Crystal record: PTeI (Pnma)

PTeI was modelled from SbSeI (Pnma) by replacing Sb by P, then replacing Se by Te.

VASP relaxed the cell in r2SCAN+D3(BJ), with PBE PAW potentials (P, Te, I), a 450 eV cutoff, Gaussian smearing of 0.02 eV. That geometry also served for the hybrid HSE06@PBE (GPAW). A copy was also relaxed with rev-vdW-DF2 (VASP).

Computing times, on virtual CPUs of a shared Intel Xeon server
Method | k-points | One run
r2SCAN+D3(BJ) (VASP) | 7×3×3 | not given
r2SCAN+D3(BJ) (GPAW) | 7×3×3 | 4 min on 2 CPUs
rev-vdW-DF2 (VASP) | 7×3×3 | not given
r2SCAN+rVV10 (VASP) | 7×3×3 | not given
HSE06@PBE (GPAW) | 4×2×2 | 1.9 min on 4 CPUs
One run is the wall time to compute the 12-atom cell from scratch, at fixed geometry with those k-points, plus any analysis of its bands, orbitals and charges, which differs between methods.

Spin-orbit coupling is left out of the properties listed below, though the crystal holds I and Te. The formation energy's elemental references include the I2 molecule and orthorhombic P.

The crystal is orthorhombic (Pnma). Its primitive cell in fractional coordinates:
a, b, c = 3.946, 10.245, 8.8 Å; α, β, γ = 90°, 90°, 90°
Te 0.75 0.9605 0.1709
Te 0.25 0.0395 0.8291
Te 0.25 0.4605 0.3291
Te 0.75 0.5395 0.6709
P 0.75 0.6262 0.3999
P 0.75 0.8738 0.8999
P 0.25 0.3738 0.6001
P 0.25 0.1262 0.1001
I 0.75 0.3228 0.9693
I 0.25 0.6772 0.0307
I 0.75 0.1772 0.4693
I 0.25 0.8228 0.5307

Band gap (eV): r2SCAN+D3(BJ) gives 0.57, HSE06@PBE gives 0.91, rev-vdW-DF2 gives 0.38
Formation energy (eV/atom): r2SCAN+D3(BJ) gives −0.081, rev-vdW-DF2 gives −0.137
Volume per atom (Å³): r2SCAN+D3(BJ) gives 29.65, rev-vdW-DF2 gives 29.38
Bulk modulus (GPa): rev-vdW-DF2 gives 26
Harmonic-mean electron mass (m_e): r2SCAN+D3(BJ) gives 0.194, rev-vdW-DF2 gives 0.169

In r2SCAN+D3(BJ) the gap is indirect; the valence edge is mainly I p and Te p.

At 0 K, rev-vdW-DF2 finds no imaginary vibration at the zone centre.